Relaxed structures: ZrNb3Si2C6

In ZrNb3Si2C6, one C atom in 18 (site 3 of 6) was replaced by B or N. All runs used one cell of 36 atoms, in which the atoms and the lattice relaxed.

ZrNb3Si2C6 (P3m1), relaxed in PBE (VASP):
{"group": "P3m1", "cell": {"a": 3.315, "c": 16.844}, "sites": [["C", "1a", 0, 0, 0.1393], ["C", "1a", 0, 0, 0.6226], ["C", "1b", "1/3", "2/3", 0.4341], ["C", "1b", "1/3", "2/3", 0.7943], ["C", "1c", "2/3", "1/3", 0.2865], ["C", "1c", "2/3", "1/3", 0.9683], ["Nb", "1a", 0, 0, 0.0112], ["Nb", "1b", "1/3", "2/3", 0.67], ["Nb", "1c", "2/3", "1/3", 0.8417], ["Si", "1b", "1/3", "2/3", 0.3225], ["Si", "1c", "2/3", "1/3", 0.1732], ["Zr", "1a", 0, 0, 0.49]]}

B substituting for C (site 3 of 6) in ZrNb3Si2C6 (P3m1), 1 in 18, relaxed in r2SCAN (VASP):
{"group": "P31m", "cell": {"a": 5.772, "c": 16.754}, "sites": [["B", "1a", 0, 0, 0.7118], ["C", "1a", 0, 0, 0.0346], ["C", "2b", "1/3", "2/3", 0.0313], ["C", "2b", "1/3", "2/3", 0.7126], ["C", "3c", 0, 0.3347, 0.2049], ["C", "3c", 0, 0.3375, 0.5644], ["C", "3c", 0, 0.6563, 0.8625], ["C", "3c", 0, 0.667, 0.3766], ["Nb", "1a", 0, 0, 0.1599], ["Nb", "2b", "1/3", "2/3", 0.1586], ["Nb", "3c", 0, 0.334, 0.3299], ["Nb", "3c", 0, 0.6678, 0.9883], ["Si", "1a", 0, 0, 0.8304], ["Si", "2b", "1/3", "2/3", 0.825], ["Si", "3c", 0, 0.3442, 0.6778], ["Zr", "3c", 0, 0.669, 0.5112]]}

B substituting for C (site 3 of 6) in ZrNb3Si2C6 (P3m1), 1 in 18, relaxed in PBE (VASP):
{"group": "P31m", "cell": {"a": 5.78, "c": 16.806}, "sites": [["B", "1a", 0, 0, 0.7118], ["C", "1a", 0, 0, 0.0352], ["C", "2b", "1/3", "2/3", 0.0315], ["C", "2b", "1/3", "2/3", 0.7126], ["C", "3c", 0, 0.3352, 0.205], ["C", "3c", 0, 0.3374, 0.5643], ["C", "3c", 0, 0.6566, 0.8627], ["C", "3c", 0, 0.6667, 0.3763], ["Nb", "1a", 0, 0, 0.1601], ["Nb", "2b", "1/3", "2/3", 0.1584], ["Nb", "3c", 0, 0.3336, 0.3298], ["Nb", "3c", 0, 0.6682, 0.9884], ["Si", "1a", 0, 0, 0.831], ["Si", "2b", "1/3", "2/3", 0.8253], ["Si", "3c", 0, 0.3445, 0.6779], ["Zr", "3c", 0, 0.669, 0.5105]]}

N substituting for C (site 3 of 6) in ZrNb3Si2C6 (P3m1), 1 in 18, relaxed in r2SCAN (VASP):
{"group": "P31m", "cell": {"a": 5.716, "c": 16.79}, "sites": [["C", "1a", 0, 0, 0.0321], ["C", "2b", "1/3", "2/3", 0.0322], ["C", "2b", "1/3", "2/3", 0.7139], ["C", "3c", 0, 0.3307, 0.5669], ["C", "3c", 0, 0.3334, 0.206], ["C", "3c", 0, 0.6665, 0.3785], ["C", "3c", 0, 0.6697, 0.8578], ["N", "1a", 0, 0, 0.7141], ["Nb", "1a", 0, 0, 0.1588], ["Nb", "2b", "1/3", "2/3", 0.1588], ["Nb", "3c", 0, 0.3332, 0.3301], ["Nb", "3c", 0, 0.667, 0.9896], ["Si", "1a", 0, 0, 0.8277], ["Si", "2b", "1/3", "2/3", 0.8274], ["Si", "3c", 0, 0.3377, 0.6755], ["Zr", "3c", 0, 0.6652, 0.5093]]}

N substituting for C (site 3 of 6) in ZrNb3Si2C6 (P3m1), 1 in 18, relaxed in PBE (VASP):
{"group": "P31m", "cell": {"a": 5.727, "c": 16.842}, "sites": [["C", "1a", 0, 0, 0.0323], ["C", "2b", "1/3", "2/3", 0.0323], ["C", "2b", "1/3", "2/3", 0.714], ["C", "3c", 0, 0.3309, 0.5666], ["C", "3c", 0, 0.3334, 0.206], ["C", "3c", 0, 0.6665, 0.378], ["C", "3c", 0, 0.6695, 0.8583], ["N", "1a", 0, 0, 0.7142], ["Nb", "1a", 0, 0, 0.1587], ["Nb", "2b", "1/3", "2/3", 0.1587], ["Nb", "3c", 0, 0.3332, 0.3301], ["Nb", "3c", 0, 0.667, 0.9897], ["Si", "1a", 0, 0, 0.8283], ["Si", "2b", "1/3", "2/3", 0.8279], ["Si", "3c", 0, 0.3377, 0.6756], ["Zr", "3c", 0, 0.6652, 0.5088]]}
